Relaxed structures: TeSe5

In TeSe5, one Se atom in 25 (site 1 of 5) was replaced by P, I or Bi. All runs used one cell of 30 atoms, in which the atoms and the lattice relaxed.

P substituting for Se (site 1 of 5) in TeSe5 (P1), 1 in 25, relaxed in PBE:
30
Lattice="-6.7842 3.9285 5.1561 -6.8986 3.8854 -5.2347 -8.8454 -7.3601 -0.1153" pbc="T T T"
P -14.723 -3.322 -3.647
Se -10.455 3.943 -3.597
Se -12.597 0.23 -3.511
Se -7.959 0.172 -3.474
Se -16.209 -2.53 -2.083
Se -11.598 -2.622 -1.913
Se -11.884 4.899 -1.902
Se -9.496 1.005 -1.79
Se -14.07 1.143 -1.83
Se -4.999 1.075 -1.808
Te -11.69 -4.479 -0.086
Se -9.47 -0.691 -0.063
Se -5.041 -0.672 -0.103
Se -14.073 -0.601 -0.127
Se -18.465 -0.459 -0.127
Te -11.904 3.029 -0.07
Te -7.354 2.953 -0.083
Te -16.395 3.098 -0.096
Se -14.038 7.05 0.018
Te -7.318 -4.888 0.066
Se -14.635 -3.368 1.621
Se -12.663 0.249 1.647
Se -7.977 0.186 1.639
Se -16.934 0.327 1.576
Se -10.052 -3.471 1.693
Se -10.263 4.07 1.682
Se -16.156 -2.532 3.331
Se -14.115 1.129 3.277
Se -9.462 1.074 3.299
Se -11.615 -2.642 3.4

Bi substituting for Se (site 1 of 5) in TeSe5 (P1), 1 in 25, relaxed in PBE:
30
Lattice="-6.6687 3.9036 5.2626 -6.7292 3.8318 -5.2532 -8.8499 -7.5958 -0.0925" pbc="T T T"
Bi -14.265 -3.839 -3.55
Se -10.193 3.866 -3.561
Se -12.424 0.071 -3.484
Se -7.855 0.084 -3.508
Se -11.531 -2.834 -1.856
Se -11.673 4.801 -1.86
Se -16.131 -2.819 -1.819
Se -13.906 0.945 -1.777
Se -9.371 0.895 -1.774
Se -4.911 1.046 -1.806
Se -13.954 -0.787 -0.074
Se -9.348 -0.813 -0.064
Se -18.223 -0.628 -0.056
Se -13.914 6.802 -0.09
Te -11.636 -4.717 -0.017
Se -4.924 -0.735 -0.015
Te -16.173 2.947 -0.029
Te -7.227 2.884 0.041
Te -11.68 2.964 -0.011
Te -7.297 -4.956 0.07
Se -14.488 -3.66 1.732
Se -7.902 0.008 1.691
Se -12.5 0.07 1.678
Se -16.729 0.153 1.692
Se -10.045 -3.678 1.774
Se -10.067 4.015 1.753
Se -9.426 0.898 3.332
Se -13.919 0.972 3.318
Se -15.984 -2.839 3.459
Se -11.571 -2.751 3.477
